Relaxed structures: HfTaS2Se2

In HfTaS2Se2, one Se atom in 12 (next to 3 Ta) was replaced by As or Bi. All runs used one cell of 36 atoms, in which the atoms and the lattice relaxed.

HfTaS2Se2 (Cm), relaxed in HSE06+D3(BJ):
{"group": "Cm", "cell": {"a": 13.203, "b": 3.492, "c": 12.128, "beta": 117.66}, "sites": [["Hf", "2a", 0.4938, 0, 0.2501], ["Hf", "2a", 0.4962, 0.5, 0.9885], ["S", "2a", 0.1236, 0, 0.8864], ["S", "2a", 0.3699, 0.5, 0.6045], ["S", "2a", 0.371, 0, 0.8411], ["S", "2a", 0.3722, 0.5, 0.0994], ["Se", "2a", 0.1347, 0, 0.4106], ["Se", "2a", 0.1351, 0.5, 0.1492], ["Se", "2a", 0.144, 0.5, 0.6581], ["Se", "2a", 0.3614, 0, 0.3586], ["Ta", "2a", 0.4988, 0.5, 0.5135], ["Ta", "2a", 0.4994, 0, 0.74]]}

As substituting for Se (next to 3 Ta) in HfTaS2Se2 (Cm), 1 in 12, relaxed in r2SCAN+D3(BJ):
36
Lattice="6.7972 5.3248 -0.0022 -6.7972 5.3248 0.0022 1.2015 -5.3248 10.9733" pbc="T T T"
S -2.234 3.548 1.127
S 4.547 5.325 1.134
S -2.234 7.102 1.127
Se 0.943 1.776 1.595
Se 0.954 5.325 1.584
Se 0.943 8.874 1.595
Hf -1.481 1.769 2.747
Hf 5.317 3.555 2.745
Hf -1.441 5.325 2.697
Se -3.812 5.325 3.94
Se -3.825 1.783 3.977
Se 2.972 3.541 3.974
Se -0.537 0 4.469
Se -0.515 3.55 4.457
Se -0.515 7.099 4.457
Ta 3.944 1.731 5.616
Ta -2.853 3.594 5.618
Ta 3.878 5.325 5.661
S 1.744 -1.781 6.674
S 1.744 1.781 6.674
S 1.659 5.325 6.666
As 5.012 0 7.193
Se -1.801 1.78 7.188
Se 4.996 3.544 7.186
Ta 2.676 0 8.148
Ta -4.172 1.723 8.141
Ta 2.625 3.602 8.139
S 0.372 -3.565 9.266
S 0.4 0 9.268
S 0.372 3.565 9.266
S 3.453 -1.789 9.697
S -3.35 0 9.716
S 3.453 1.789 9.697
Hf 1.205 -1.789 10.833
Hf 1.205 1.789 10.833
Hf 1.184 5.325 10.872

As substituting for Se (next to 3 Ta) in HfTaS2Se2 (Cm), 1 in 12, relaxed in rVV10:
36
Lattice="6.8407 5.3895 -0.0253 -6.8407 5.3895 0.0253 1.1719 -5.3895 11.0774" pbc="T T T"
S -2.268 3.593 1.135
S 4.564 5.389 1.114
S -2.268 7.186 1.135
Se 0.961 1.799 1.619
Se 0.972 5.389 1.609
Se 0.961 8.98 1.619
Hf 5.333 3.594 2.741
Hf -1.474 5.389 2.738
Hf -1.507 1.796 2.766
Se -3.886 1.808 4.014
Se 2.955 3.582 3.988
Se -3.881 5.389 3.978
Se -0.539 0 4.52
Se -0.517 3.592 4.511
Se -0.517 7.187 4.511
Ta 3.943 1.738 5.674
Ta -2.897 3.651 5.699
Ta 3.885 5.389 5.678
S 1.706 -1.803 6.727
S 1.706 1.803 6.727
S 1.651 5.389 6.727
Se 5.027 3.589 7.249
As 5.064 0 7.271
Se -1.813 1.801 7.274
Ta 2.665 0 8.206
Ta -4.219 1.771 8.242
Ta 2.621 3.619 8.217
S 0.334 -3.605 9.35
S 0.351 0 9.352
S 0.334 3.605 9.35
S 3.456 -1.806 9.796
S -3.39 0 9.827
S 3.456 1.806 9.796
Hf 1.171 -1.803 10.933
Hf 1.171 1.803 10.933
Hf 1.163 5.389 10.968

As substituting for Se (next to 3 Ta) in HfTaS2Se2 (Cm), 1 in 12, relaxed in HSE06+D3(BJ):
36
Lattice="6.5869 5.2558 -0.0777 -6.5869 5.2558 0.0777 1.0423 -5.2558 10.7482" pbc="T T T"
S 4.317 5.256 1.032
S -2.236 3.495 1.078
S -2.236 7.017 1.078
Se 0.941 1.757 1.596
Se 0.947 5.256 1.579
Se 0.941 8.754 1.596
Hf 5.102 3.525 2.647
Hf -1.439 5.256 2.623
Hf -1.485 1.731 2.725
Se -3.824 1.753 3.93
Se 2.763 3.503 3.852
Se -3.788 5.256 3.878
Se -0.526 0 4.429
Se -0.504 3.505 4.406
Se -0.504 7.006 4.406
Ta 3.763 1.745 5.437
Ta -2.823 3.511 5.515
Ta 3.655 5.256 5.621
S 1.595 -1.755 6.518
S 1.595 1.755 6.518
S 1.369 5.256 6.506
As 4.842 0 7.015
Se 4.858 3.488 7.019
Se -1.729 1.768 7.097
Ta 2.479 3.63 7.899
Ta 2.562 0 7.997
Ta -4.108 1.625 7.976
S 0.201 -3.537 9.045
S 0.262 0 9.032
S 0.201 3.537 9.045
S 3.304 -1.776 9.502
S 3.304 1.776 9.502
S -3.304 0 9.617
Hf 1.054 -1.785 10.592
Hf 1.054 1.785 10.592
Hf 1.017 5.256 10.651

Bi substituting for Se (next to 3 Ta) in HfTaS2Se2 (Cm), 1 in 12, relaxed in r2SCAN+D3(BJ):
36
Lattice="6.8824 5.3302 0.0317 -6.8824 5.3302 -0.0317 1.2706 -5.3302 11.0024" pbc="T T T"
S -2.239 3.545 1.111
S -2.239 7.115 1.111
S 4.633 5.33 1.159
Se 0.944 1.789 1.616
Se 0.952 5.33 1.586
Se 0.944 8.871 1.616
Hf -1.498 1.776 2.747
Hf -1.462 5.33 2.668
Hf 5.384 3.554 2.778
Se -3.834 5.33 3.916
Se -3.865 1.764 3.952
Se 3.018 3.566 3.983
Se -0.542 3.561 4.445
Se -0.542 7.099 4.445
Se -0.557 0 4.47
Ta 3.963 1.781 5.594
Ta -2.919 3.55 5.563
Ta 3.948 5.33 5.703
S 1.802 -1.8 6.71
S 1.802 1.8 6.71
S 1.722 5.33 6.706
Se -1.815 1.794 7.18
Se 5.068 3.536 7.212
Bi 5.411 0 7.38
Ta -4.178 1.7 8.141
Ta 2.706 0 8.152
Ta 2.705 3.63 8.172
S 0.456 -3.578 9.318
S 0.454 0 9.298
S 0.456 3.578 9.318
S 3.521 -1.791 9.715
S -3.355 0 9.723
S 3.521 1.791 9.715
Hf 1.29 -1.781 10.851
Hf 1.29 1.781 10.851
Hf 1.273 5.33 10.951

Bi substituting for Se (next to 3 Ta) in HfTaS2Se2 (Cm), 1 in 12, relaxed in rVV10:
36
Lattice="6.9291 5.3912 0.0119 -6.9291 5.3912 -0.0119 1.2471 -5.3912 11.1066" pbc="T T T"
S -2.271 3.584 1.117
S 4.658 5.391 1.143
S -2.271 7.198 1.117
Se 0.97 1.813 1.646
Se 0.971 5.391 1.615
Se 0.97 8.97 1.646
Hf -1.5 5.391 2.705
Hf -1.52 1.8 2.767
Hf 5.409 3.591 2.779
Se -3.929 1.78 3.98
Se 3 3.611 3.992
Se -3.905 5.391 3.952
Se -0.549 0 4.521
Se -0.546 3.603 4.501
Se -0.546 7.179 4.501
Ta 3.952 1.813 5.643
Ta -2.977 3.578 5.631
Ta 3.972 5.391 5.727
S 1.761 -1.824 6.764
S 1.761 1.824 6.764
S 1.723 5.391 6.763
Se -1.818 1.815 7.265
Se 5.111 3.576 7.277
Bi 5.442 0 7.445
Ta 2.679 0 8.216
Ta -4.219 1.732 8.239
Ta 2.71 3.659 8.25
S 0.429 -3.617 9.409
S 0.404 0 9.387
S 0.429 3.617 9.409
S 3.529 -1.804 9.808
S -3.38 0 9.836
S 3.529 1.804 9.808
Hf 1.268 -1.796 10.954
Hf 1.268 1.796 10.954
Hf 1.265 5.391 11.052

Bi substituting for Se (next to 3 Ta) in HfTaS2Se2 (Cm), 1 in 12, relaxed in HSE06+D3(BJ):
36
Lattice="6.6646 5.2534 -0.0501 -6.6646 5.2534 0.0501 1.1008 -5.2534 10.7522" pbc="T T T"
S 4.402 5.253 1.038
S -2.243 3.485 1.061
S -2.243 7.022 1.061
Se 0.943 1.771 1.622
Se 0.946 5.253 1.582
Se 0.943 8.736 1.622
Hf -1.475 5.253 2.607
Hf -1.499 1.738 2.712
Hf 5.166 3.516 2.662
Se 2.796 3.528 3.843
Se -3.869 1.726 3.893
Se -3.815 5.253 3.852
Se -0.539 0 4.421
Se -0.533 3.514 4.398
Se -0.533 6.993 4.398
Ta 3.772 1.802 5.415
Ta -2.893 3.451 5.465
Ta 3.735 5.253 5.614
S 1.619 -1.776 6.519
S 1.619 1.776 6.519
S 1.468 5.253 6.508
Se 4.927 3.479 7.035
Se -1.738 1.774 7.085
Bi 5.185 0 7.208
Ta 2.552 0 7.944
Ta 2.551 3.625 7.922
Ta -4.113 1.629 7.973
S 0.285 0 9.046
S 0.287 -3.543 9.067
S 0.287 3.543 9.067
S 3.36 -1.776 9.503
S 3.36 1.776 9.503
S -3.299 0 9.603
Hf 1.135 -1.761 10.585
Hf 1.135 1.761 10.585
Hf 1.119 5.253 10.705
